TiSi2C2Sn (P3m1)

This crystal was modelled from GeSi2C2Sn (P3m1; itself made from SiC by substitution) by replacing Ge by Ti.

GPAW relaxed the cell in PBEsol, with GPAW's PBE PAW data sets, plane waves to 550 eV, Gaussian smearing of 0.1 eV. A copy was also relaxed with the machine-learned potential SevenNet-l3i5.

Computing times, on virtual CPUs of a shared server
Method | k-points | One run
PBEsol (GPAW) | 13×13×5 | 3 min on 4 CPUs
SevenNet-l3i5 | n/a | under 1 s on 1 CPU
One run is the wall time to compute the 6-atom cell from scratch, at fixed geometry with those k-points, plus any analysis of its bands, orbitals and charges, which differs between methods.

The cell's proportions changed by 28% as it relaxed. A machine-learned potential finds that this structure, once disturbed, distorts and gains at least 104 meV per atom. The density of states is a broadened average over interpolated bands, and can be 20% or more from the value at the Fermi level itself. The formation energy's elemental references include diamond-cubic C. The spins were started parallel, and another order may lie lower.

Property | Method and value
Formation energy (eV/atom) | PBEsol gives 0.338, SevenNet-l3i5 gives 0.348
Spin moment per atom (μB) | PBEsol gives 0.10
Volume per atom (Å³) | PBEsol gives 14.63, SevenNet-l3i5 gives 15.33
Density of states at E_F (states/eV per atom) | PBEsol gives 0.49

It has no band gap in PBEsol, and the states at the Fermi level are mainly Ti d.

At 0 K, SevenNet-l3i5 finds it unstable against strain. In PBEsol it is unstable against its elements.

The crystal is trigonal (P3m1). Its primitive cell in extended XYZ format, in Å:
6
Lattice="3.1579 0 0 -1.579 2.7349 0 0 0 10.1629" pbc="T T T"
C 0 0 9.494
C 1.579 0.912 7.022
Si 0 0 7.661
Si 1.579 0.912 5.157
Ti 0 1.823 3.263
Sn 0 1.823 0.433